Relaxed structures: Cd2SeS

One point defect at a time was put into Cd2SeS: S-on-Se antisite (site 1 of 2); Se vacancy (site 2 of 2); Cd vacancy (next to 4 Se). The perfect cell has 24 atoms. Its lattice was held, and the atoms relaxed.

A neutral S-on-Se antisite (site 1 of 2) in Cd2SeS (P-4m2), 24-atom cell, relaxed in PBEsol (VASP):
24
Lattice="4.2191 -4.2191 0 -4.2191 -4.2191 0 -4.2191 0 -17.8434" pbc="T T T"
S -6.329 -4.219 -16.518
Se -2.11 -4.219 -16.505
Cd -2.11 -6.392 -15.011
Cd -2.11 -2.046 -15.011
Se -4.219 -6.329 -13.434
Se -4.219 -2.11 -13.434
Cd -4.202 -4.219 -11.856
Cd -0.017 -4.219 -11.856
Se -6.329 -4.219 -10.296
Se -2.11 -4.219 -10.265
Cd -2.11 -6.341 -8.705
Cd -2.11 -2.098 -8.705
S 0 -6.329 -7.279
S 0 -2.11 -7.279
Cd -4.21 -4.219 -5.855
Cd -0.009 -4.219 -5.855
S -2.11 -4.219 -4.422
S 2.11 -4.219 -4.447
Cd -2.11 -6.342 -3.013
Cd -2.11 -2.096 -3.013
S 0 -6.329 -1.591
S 0 -2.11 -1.591
Cd -4.167 -4.219 -0.168
Cd -0.052 -4.219 -0.168

A neutral Se vacancy (site 2 of 2) in Cd2SeS (P-4m2), 24-atom cell, relaxed in PBEsol (VASP):
23
Lattice="4.2191 -4.2191 0 -4.2191 -4.2191 0 -4.2191 0 -17.8434" pbc="T T T"
Se -2.012 -4.432 -16.252
Se -6.231 -4 -16.252
Cd -1.506 -2.107 -15.274
Cd -1.619 -6.326 -14.159
Se -4.183 -6.327 -13.223
Cd -0.282 -4.623 -12.08
Cd -4.501 -3.814 -12.079
Se -6.594 -4.251 -10.462
Se -2.374 -4.182 -10.462
Cd -2.32 -6.326 -8.885
Cd -2.191 -2.107 -8.826
S -0.153 -6.326 -7.422
S -0.126 -2.107 -7.329
Cd -4.288 -4.184 -5.919
Cd -0.069 -4.249 -5.919
S -2.168 -4.207 -4.444
S 2.051 -4.226 -4.444
Cd -2.088 -6.326 -3.009
Cd -2.093 -2.107 -2.971
S 0.01 -6.326 -1.505
S 0.048 -2.107 -1.519
Cd -4.142 -4.231 -0.051
Cd 0.077 -4.202 -0.051

A neutral Cd vacancy (next to 4 Se) in Cd2SeS (P-4m2), 24-atom cell, spin-polarized, relaxed in PBEsol (VASP):
23
Lattice="4.2191 -4.2191 0 -4.2191 -4.2191 0 -4.2191 0 -17.8434" pbc="T T T"
Se -6.313 -4.219 -16.385
Se -2.125 -4.219 -16.385
Cd -2.11 -6.329 -14.751
Cd -2.11 -2.11 -14.751
Se -4.219 -6.494 -13.183
Se -4.219 -1.944 -13.183
Cd -4.219 -4.219 -11.809
Se -6.499 -4.219 -10.462
Se -1.939 -4.219 -10.462
Cd -2.11 -6.329 -8.879
Cd -2.11 -2.11 -8.879
S 0 -6.339 -7.398
S 0 -2.099 -7.398
Cd 0 -4.219 -5.97
Cd -4.219 -4.219 -5.946
S -2.104 -4.219 -4.5
S 2.104 -4.219 -4.5
Cd -2.11 -6.329 -3.058
Cd -2.11 -2.11 -3.058
S 0 -6.336 -1.601
S 0 -2.102 -1.601
Cd 0 -4.219 -0.169
Cd -4.219 -4.219 -0.131
